Relaxed structures: Ge5SiN8

One point defect at a time was put into Ge5SiN8: N vacancy (next to 2 Ge and 1 Si); N vacancy (next to 3 Ge); N interstitial. The perfect cell has 28 atoms. Its lattice was held, and the atoms relaxed.

Ge5SiN8 (I-4), relaxed in r2SCAN:
{"group": "I-4", "cell": {"a": 6.766, "c": 6.707}, "sites": [["Ge", "2d", 0, 0.5, 0.75], ["Ge", "8g", 0.1295, 0.2496, 0.1275], ["N", "8g", 0.0262, 0.7207, 0.9056], ["N", "8g", 0.0263, 0.7878, 0.3525], ["Si", "2b", 0, 0, 0.5]]}

A neutral N vacancy (next to 2 Ge and 1 Si) in Ge5SiN8 (I-4), 28-atom cell, spin-polarized, relaxed in r2SCAN:
27
Lattice="0 0 -6.707 -6.7655 0 0 0 6.7655 0" pbc="T T T"
N -1.861 0.169 -6.05
N -4.854 6.574 -6.089
Ge -0.854 1.733 -5.815
Ge -5.916 5.096 -5.829
N -4.856 3.561 -5.699
Ge -3.368 0.011 -5.028
Ge -1.769 4.198 -4.393
N -6.511 1.36 -4.332
N -0.195 5.297 -4.33
Ge -5.07 2.493 -4.184
N -3.496 1.557 -4.028
N -3.208 5.314 -3.957
Si -0.004 6.727 -3.339
N -1.501 3.226 -2.789
N -5.255 3.55 -2.702
Ge -2.474 1.717 -2.496
Ge -4.254 5.071 -2.505
N -1.436 0.183 -2.349
N -5.334 6.563 -2.332
Ge -0.019 3.376 -1.712
N -3.195 4.826 -0.988
N -3.528 1.98 -0.948
Ge -5.071 0.88 -0.846
Ge -1.688 5.907 -0.84
N -6.578 1.886 -0.657
N -0.246 4.806 -0.577
Si -3.47 3.446 -0.005

A neutral N vacancy (next to 3 Ge) in Ge5SiN8 (I-4), 28-atom cell, spin-polarized, relaxed in r2SCAN:
27
Lattice="0 0 -6.707 -6.7655 0 0 0 6.7655 0" pbc="T T T"
N -1.995 0.169 -6.066
Ge -0.926 1.668 -5.859
Ge -5.76 5.142 -5.786
N -1.944 3.208 -5.723
N -4.811 3.533 -5.728
Ge -3.551 6.666 -5.069
N -6.551 1.374 -4.411
N -0.167 5.344 -4.349
Ge -5.075 2.502 -4.212
Ge -1.666 4.26 -4.219
N -3.587 1.45 -4.032
N -3.164 5.258 -3.938
Si -6.758 6.757 -3.346
N -1.466 3.196 -2.736
N -5.29 3.571 -2.728
Ge -2.502 1.677 -2.545
Ge -4.258 5.072 -2.485
N -1.422 0.176 -2.357
N -5.312 6.6 -2.378
Ge -6.759 3.403 -1.645
N -3.555 2.008 -1.062
N -3.235 4.871 -0.934
Ge -5.058 0.893 -0.829
Ge -1.67 5.903 -0.833
N -6.62 1.887 -0.632
N -0.125 4.914 -0.574
Si -3.373 3.383 -0.004

A neutral N interstitial in Ge5SiN8 (I-4), 28-atom cell, spin-polarized, relaxed in r2SCAN:
29
Lattice="0 0 -6.707 -6.7655 0 0 0 6.7655 0" pbc="T T T"
Ge -5.843 4.978 -6.104
N -1.864 0.093 -6.028
N -4.937 6.575 -6.031
Ge -0.915 1.659 -5.837
N -1.994 3.154 -5.786
N -4.762 3.544 -5.782
Ge -3.414 6.732 -5.031
N -0.228 4.827 -4.677
N -6.621 1.511 -4.304
Ge -1.871 4.131 -4.259
Ge -5.08 2.544 -4.248
N -3.576 1.503 -4.045
N -3.24 5.278 -3.963
N -6.305 5.526 -3.813
Si -6.691 0.238 -3.105
N -1.582 3.179 -2.733
N -5.238 3.483 -2.674
Ge -2.599 1.678 -2.511
Ge -4.407 5.15 -2.55
N -1.471 0.241 -2.333
N -5.22 0.041 -2.216
Ge -0.056 3.342 -1.754
N -3.528 1.939 -0.959
N -3.262 4.847 -1.036
Ge -1.739 5.883 -0.886
N -0.184 4.899 -0.832
Ge -5.053 0.975 -0.713
N -6.611 1.928 -0.592
Si -3.361 3.395 -0.078

A neutral N interstitial in Ge5SiN8 (I-4), 28-atom cell, spin-polarized, relaxed in PBEsol:
29
Lattice="0 0 -6.715 -6.7734 0 0 0 6.7734 0" pbc="T T T"
Ge -5.849 4.984 -6.12
N -1.845 0.065 -6.017
N -4.96 6.594 -6.022
Ge -0.926 1.66 -5.844
N -1.976 3.182 -5.808
N -4.775 3.538 -5.8
Ge -3.417 6.736 -5.041
N -0.203 4.833 -4.656
N -6.643 1.519 -4.303
Ge -5.089 2.54 -4.258
Ge -1.87 4.144 -4.263
N -3.562 1.519 -4.075
N -3.257 5.275 -3.976
N -6.298 5.52 -3.78
Si -6.699 0.246 -3.098
N -1.597 3.191 -2.726
N -5.226 3.452 -2.659
Ge -4.445 5.16 -2.572
Ge -2.61 1.678 -2.517
N -1.487 0.231 -2.35
N -5.204 0.075 -2.231
Ge -0.058 3.339 -1.759
N -3.289 4.865 -1.039
N -3.509 1.925 -0.939
N -0.173 4.918 -0.853
Ge -1.751 5.885 -0.894
Ge -5.058 0.985 -0.707
N -6.633 1.918 -0.6
Si -3.363 3.407 -0.084
